Relaxed structures: Nb6Si5

One point defect at a time was put into Nb6Si5: Si vacancy (next to 8 Nb and 2 Si); Nb vacancy (5-fold site). The perfect cell has 44 atoms. Its lattice was held, and the atoms relaxed.

Nb6Si5 (C2/c), relaxed in r2SCAN+rVV10:
{"group": "C2/c", "cell": {"a": 9.461, "b": 16.764, "c": 5.18, "beta": 123.2}, "sites": [["Nb", "4e", 0, 0.3098, 0.75], ["Nb", "4e", 0, 0.3098, 0.25], ["Nb", "8f", 0.1175, 0.1435, 0.1177], ["Nb", "8f", 0.2475, 0.4365, 0.2478], ["Si", "4e", 0, 0.0001, 0.75], ["Si", "8f", 0.0855, 0.4374, 0.5855], ["Si", "8f", 0.2025, 0.2137, 0.7023]]}

A neutral Si vacancy (next to 8 Nb and 2 Si) in Nb6Si5 (C2/c), 44-atom cell, relaxed in r2SCAN:
43
Lattice="-7.9283 0 5.1918 -7.9283 0 -5.1918 3.9641 -8.3963 2.5959" pbc="T T T"
Si -6.326 -3.569 -2.575
Nb -8.861 -2.382 -2.581
Nb -5.903 -1.061 -2.574
Nb -4.898 -5.92 -2.547
Si -3.967 -8.395 -1.279
Nb -7.928 -5.213 -1.298
Nb -3.959 -3.187 -1.298
Nb -1.907 -1.057 -0.064
Si -0.611 -7.359 0.004
Si -8.664 -7.344 -0.001
Nb -5.991 -7.322 0.02
Nb -3.022 -6.012 0.028
Si -5.577 -4.797 0.027
Si -9.53 -3.569 -0.021
Si -1.606 -3.599 -0.006
Nb -6.996 -2.382 -0.015
Si -12.624 -1.055 -0.005
Nb -9.954 -1.061 -0.022
Si -4.586 -1.036 0.01
Si -3.964 -8.394 1.298
Nb -7.949 -5.207 1.294
Nb 0.021 -5.207 1.302
Nb -11.892 -3.181 1.298
Nb -3.964 -3.178 1.298
Nb -9.996 -7.355 2.515
Si -7.317 -7.359 2.591
Nb -1.937 -7.322 2.576
Si 0.736 -7.344 2.597
Nb -4.906 -6.012 2.568
Si -10.296 -4.827 2.599
Si -2.352 -4.797 2.569
Si -6.322 -3.599 2.602
Nb -8.869 -2.477 2.571
Si -11.161 -1.055 2.601
Si -3.342 -1.036 2.586
Nb -6.022 -1.057 2.66
Si -3.962 -8.395 3.875
Nb -7.928 -5.224 3.894
Nb -3.969 -3.187 3.894
Nb -3.03 -5.92 5.143
Si -5.561 -4.827 5.189
Nb -6.988 -2.477 5.217
Nb -5.86 -7.355 5.273

A neutral Si vacancy (next to 8 Nb and 2 Si) in Nb6Si5 (C2/c), 44-atom cell, relaxed in PBEsol:
43
Lattice="-7.8774 0 5.1625 -7.8773 0 -5.1624 3.9386 -8.3626 2.5812" pbc="T T T"
Si -6.287 -3.555 -2.562
Nb -8.8 -2.37 -2.57
Nb -5.864 -1.06 -2.561
Nb -4.861 -5.903 -2.533
Si -3.941 -8.361 -1.281
Nb -7.877 -5.189 -1.291
Nb -3.934 -3.175 -1.291
Nb -1.894 -1.053 -0.069
Si -8.615 -7.309 -0.005
Nb -5.953 -7.292 0.018
Si -0.62 -7.322 -0.001
Nb -3.006 -5.991 0.022
Si -5.538 -4.781 0.025
Si -9.467 -3.555 -0.019
Si -1.595 -3.582 -0.006
Nb -6.955 -2.37 -0.012
Si -12.549 -1.057 0
Nb -9.89 -1.06 -0.02
Si -4.568 -1.039 0.014
Si -3.939 -8.36 1.291
Nb -7.896 -5.186 1.286
Nb 0.018 -5.186 1.296
Nb -11.816 -3.171 1.291
Nb -3.939 -3.169 1.291
Nb -9.931 -7.323 2.496
Si -7.258 -7.322 2.582
Nb -1.924 -7.292 2.563
Si 0.737 -7.309 2.587
Nb -4.871 -5.991 2.559
Si -10.229 -4.807 2.584
Si -2.34 -4.781 2.556
Si -6.282 -3.582 2.587
Nb -8.806 -2.46 2.553
Si -11.083 -1.057 2.581
Si -3.309 -1.039 2.567
Nb -5.984 -1.053 2.651
Si -3.936 -8.361 3.862
Nb -7.877 -5.2 3.872
Nb -3.944 -3.175 3.872
Nb -3.017 -5.903 5.114
Nb -5.823 -7.323 5.248
Si -5.526 -4.807 5.16
Nb -6.949 -2.46 5.191

A neutral Si vacancy (next to 8 Nb and 2 Si) in Nb6Si5 (C2/c), 44-atom cell, relaxed in r2SCAN+rVV10:
43
Lattice="-7.9167 0 5.1799 -7.9167 0 -5.1799 3.9583 -8.3818 2.59" pbc="T T T"
Si -6.317 -3.564 -2.569
Nb -8.848 -2.378 -2.575
Nb -5.894 -1.06 -2.568
Nb -4.89 -5.912 -2.543
Si -3.961 -8.38 -1.277
Nb -7.917 -5.203 -1.295
Nb -3.953 -3.182 -1.295
Nb -1.902 -1.054 -0.066
Si -8.65 -7.331 -0.002
Nb -5.982 -7.31 0.019
Si -0.612 -7.346 0.004
Nb -3.018 -6.001 0.027
Si -5.569 -4.788 0.027
Si -9.517 -3.564 -0.021
Si -1.604 -3.593 -0.006
Nb -6.985 -2.378 -0.015
Si -12.605 -1.053 -0.003
Nb -9.939 -1.06 -0.022
Si -4.58 -1.034 0.01
Si -3.958 -8.379 1.295
Nb -7.937 -5.197 1.291
Nb 0.02 -5.197 1.299
Nb -11.875 -3.177 1.295
Nb -3.958 -3.173 1.295
Nb -9.983 -7.344 2.506
Si -7.305 -7.346 2.586
Nb -1.935 -7.31 2.571
Si 0.734 -7.331 2.592
Nb -4.899 -6.001 2.562
Si -10.28 -4.819 2.593
Si -2.348 -4.788 2.563
Si -6.312 -3.593 2.596
Nb -8.855 -2.47 2.565
Si -11.145 -1.053 2.593
Si -3.337 -1.034 2.58
Nb -6.015 -1.054 2.656
Si -3.956 -8.38 3.867
Nb -7.917 -5.214 3.885
Nb -3.964 -3.182 3.885
Nb -3.026 -5.912 5.133
Si -5.553 -4.819 5.176
Nb -6.979 -2.47 5.205
Nb -5.85 -7.344 5.263

A neutral Nb vacancy (5-fold site) in Nb6Si5 (C2/c), 44-atom cell, relaxed in r2SCAN:
43
Lattice="-7.9283 0 5.1918 -7.9283 0 -5.1918 3.9641 -8.3963 2.5959" pbc="T T T"
Nb -4.899 -5.996 -2.59
Si -6.327 -3.582 -2.607
Nb -8.905 -2.349 -2.611
Nb -5.916 -1.065 -2.61
Si -3.939 -8.385 -1.314
Nb -7.969 -5.173 -1.285
Nb -3.971 -3.213 -1.292
Si -8.024 -0.063 -1.296
Nb -5.965 -7.318 -0.05
Si -0.669 -7.352 0.011
Si -8.599 -7.343 -0.009
Nb -3.029 -6.019 0.003
Si -5.599 -4.796 0.008
Si -1.605 -3.588 -0.024
Si -9.52 -3.359 0.018
Nb -6.992 -2.369 -0.004
Si -12.448 -1.072 0.002
Si -4.64 -1.053 -0.004
Nb -2.008 -1.048 0.003
Nb -7.95 -5.203 1.303
Nb -0.002 -5.198 1.292
Nb -11.874 -3.211 1.303
Nb -3.967 -3.208 1.288
Si -8.027 -0.056 1.3
Nb -9.825 -7.354 2.595
Si -7.101 -7.442 2.563
Nb -2.033 -7.364 2.595
Si 0.632 -7.339 2.615
Nb -4.899 -5.979 2.591
Si -10.281 -4.828 2.62
Si -2.357 -4.817 2.57
Si -6.322 -3.584 2.607
Nb -8.894 -2.378 2.608
Si -11.219 -1.055 2.644
Nb -5.921 -1.061 2.608
Si -3.301 -1.049 2.558
Nb -7.913 -5.232 3.881
Nb -3.943 -3.208 3.891
Nb -3.029 -6.022 5.192
Si -5.557 -4.806 5.183
Nb -6.989 -2.405 5.19
Nb -5.963 -7.32 5.251
Si -3.942 -8.386 6.508

A neutral Nb vacancy (5-fold site) in Nb6Si5 (C2/c), 44-atom cell, relaxed in PBEsol:
43
Lattice="-7.8774 0 5.1625 -7.8773 0 -5.1624 3.9386 -8.3626 2.5812" pbc="T T T"
Nb -4.862 -5.975 -2.575
Si -6.287 -3.568 -2.59
Nb -8.838 -2.345 -2.594
Nb -5.878 -1.065 -2.594
Si -3.915 -8.351 -1.304
Nb -7.92 -5.147 -1.276
Nb -3.943 -3.198 -1.285
Si -7.982 -0.067 -1.281
Nb -5.93 -7.283 -0.052
Si -8.556 -7.306 -0.01
Si -0.677 -7.316 0.013
Nb -3.015 -5.996 0.003
Si -5.559 -4.776 0.008
Si -1.591 -3.57 -0.023
Si -9.458 -3.332 0.018
Nb -6.948 -2.357 -0.003
Si -12.379 -1.076 0.003
Si -4.618 -1.054 -0.005
Nb -1.997 -1.046 0.002
Nb -7.897 -5.183 1.295
Nb -0.003 -5.175 1.285
Nb -11.802 -3.203 1.296
Nb -3.939 -3.193 1.281
Si -7.985 -0.061 1.285
Si -7.037 -7.42 2.554
Nb -9.755 -7.322 2.582
Nb -2.022 -7.332 2.58
Si 0.638 -7.301 2.601
Nb -4.86 -5.952 2.576
Si -10.217 -4.81 2.6
Si -2.343 -4.798 2.559
Si -6.283 -3.569 2.59
Nb -8.828 -2.37 2.593
Si -11.136 -1.057 2.614
Nb -5.882 -1.06 2.591
Si -3.267 -1.05 2.556
Nb -7.862 -5.212 3.858
Nb -3.921 -3.199 3.868
Nb -5.929 -7.286 5.223
Nb -3.016 -5.998 5.162
Si -5.522 -4.789 5.154
Nb -6.945 -2.392 5.162
Si -3.916 -8.352 6.469

A neutral Nb vacancy (5-fold site) in Nb6Si5 (C2/c), 44-atom cell, relaxed in r2SCAN+rVV10:
43
Lattice="-7.9167 0 5.1799 -7.9167 0 -5.1799 3.9583 -8.3818 2.59" pbc="T T T"
Nb -4.891 -5.986 -2.584
Si -6.317 -3.576 -2.6
Nb -8.892 -2.346 -2.606
Nb -5.908 -1.064 -2.604
Si -3.933 -8.371 -1.311
Nb -7.957 -5.163 -1.281
Nb -3.965 -3.207 -1.289
Si -8.015 -0.065 -1.291
Nb -5.957 -7.304 -0.051
Si -8.588 -7.33 -0.01
Si -0.669 -7.339 0.013
Nb -3.026 -6.008 0.003
Si -5.591 -4.787 0.009
Si -1.602 -3.582 -0.024
Si -9.507 -3.351 0.018
Nb -6.981 -2.366 -0.003
Si -12.429 -1.07 0.002
Si -4.634 -1.051 -0.004
Nb -2.006 -1.047 0.003
Nb -7.938 -5.194 1.3
Nb -0.002 -5.188 1.289
Nb -11.858 -3.207 1.3
Nb -3.961 -3.203 1.285
Si -8.018 -0.058 1.295
Si -7.086 -7.435 2.558
Nb -2.031 -7.351 2.59
Nb -9.809 -7.34 2.59
Si 0.632 -7.326 2.609
Nb -4.89 -5.967 2.584
Si -10.265 -4.819 2.614
Si -2.353 -4.808 2.565
Si -6.313 -3.578 2.6
Nb -8.88 -2.375 2.603
Si -11.202 -1.053 2.633
Nb -5.913 -1.06 2.601
Si -3.295 -1.047 2.556
Nb -7.901 -5.224 3.872
Nb -3.937 -3.203 3.882
Nb -5.955 -7.306 5.239
Nb -3.026 -6.011 5.18
Si -5.55 -4.797 5.171
Nb -6.978 -2.4 5.179
Si -3.936 -8.372 6.493
